Relaxed structures: CoTiO3

Films of CoTiO3 with (0001) faces were cut to different thicknesses. Each has the bulk's composition, and bare surfaces. The in-plane lattice was held at the bulk's, and all atoms relaxed.

The (0001) surface of CoTiO3 (R-3), 4.6 Å film, spin-polarized, relaxed in PBEsol (VASP):
10
Lattice="4.9886 0 0 -2.4943 4.3203 0 0 0 17.1625" pbc="T T F"
Co 0 2.88 7.374
O 3.404 0.133 7.457
O 0.907 1.306 7.457
O 3.171 2.882 7.457
Ti 0 0 8.588
Ti 2.494 1.44 8.575
O 1.587 0.134 9.706
O 4.079 1.307 9.706
O 1.817 2.879 9.706
Co 0 2.88 9.788

The (0001) surface of CoTiO3 (R-3), 9.2 Å film, spin-polarized, relaxed in PBEsol (VASP):
20
Lattice="4.9886 0 0 -2.4943 4.3203 0 0 0 21.763" pbc="T T F"
Co 0 2.88 7.12
O 3.339 0.135 7.477
O 0.942 1.361 7.477
O 3.202 2.824 7.477
Ti 0 0 8.342
Ti 2.494 1.44 8.782
O 1.558 0.06 9.7
O 4.158 1.319 9.7
O 1.767 2.941 9.7
Co 0 2.88 10.654
Co 0 0 11.109
O 0.831 1.561 12.063
O -1.558 2.82 12.063
O 0.727 4.259 12.063
Ti 2.494 1.44 12.981
Ti 0 2.88 13.421
O 1.787 0.056 14.286
O 4.047 1.519 14.286
O 1.65 2.745 14.286
Co 0 0 14.643

The (0001) surface of CoTiO3 (R-3), 13.8 Å film, spin-polarized, relaxed in PBEsol (VASP):
30
Lattice="4.9886 0 0 -2.4943 4.3203 0 0 0 26.3634" pbc="T T F"
Co 0 2.88 7.121
O 3.341 0.136 7.478
O 0.942 1.359 7.478
O 3.201 2.825 7.478
Ti 0 0 8.346
Ti 2.494 1.44 8.775
O 1.559 0.062 9.703
O 4.155 1.319 9.703
O 1.768 2.939 9.703
Co 0 2.88 10.658
Co 0 0 11.102
O 0.812 1.568 12.072
O -1.542 2.833 12.072
O 0.73 4.239 12.072
Ti 2.494 1.44 12.887
Ti 0 2.88 13.476
O 1.764 0.081 14.291
O 4.036 1.488 14.291
O 1.682 2.752 14.291
Co 0 0 15.261
Co 2.494 1.44 15.705
O 0.726 1.381 16.661
O -1.661 3.001 16.661
O 0.935 4.258 16.661
Ti 0 2.88 17.589
Ti 0 0 18.017
O -0.706 1.495 18.886
O 1.552 2.961 18.886
O -0.846 4.184 18.886
Co 2.494 1.44 19.242

The (0001) surface of CoTiO3 (R-3), 18.4 Å film, spin-polarized, relaxed in PBEsol (VASP):
40
Lattice="4.9886 0 0 -2.4943 4.3203 0 0 0 30.9638" pbc="T T F"
Co 0 2.88 7.118
O 3.34 0.135 7.477
O 0.941 1.36 7.477
O 3.201 2.825 7.477
Ti 0 0 8.344
Ti 2.494 1.44 8.772
O 1.559 0.062 9.702
O 4.155 1.319 9.702
O 1.769 2.939 9.702
Co 0 2.88 10.654
Co 0 0 11.099
O 0.813 1.568 12.072
O -1.543 2.832 12.072
O 0.73 4.24 12.072
Ti 2.494 1.44 12.889
Ti 0 2.88 13.468
O 1.766 0.079 14.293
O 4.037 1.49 14.293
O 1.679 2.751 14.293
Co 0 0 15.263
Co 2.494 1.44 15.701
O 0.728 1.361 16.671
O -1.679 3.009 16.671
O 0.951 4.27 16.671
Ti 0 2.88 17.496
Ti 0 0 18.075
O -0.73 1.52 18.892
O 1.543 2.928 18.892
O -0.813 4.192 18.892
Co 2.494 1.44 19.864
Co 0 2.88 20.31
O 3.328 0.121 21.262
O 0.936 1.378 21.262
O 3.22 2.821 21.262
Ti 0 0 22.192
Ti 2.494 1.44 22.62
O 1.553 0.08 23.487
O 4.143 1.305 23.487
O 1.787 2.935 23.487
Co 0 2.88 23.846
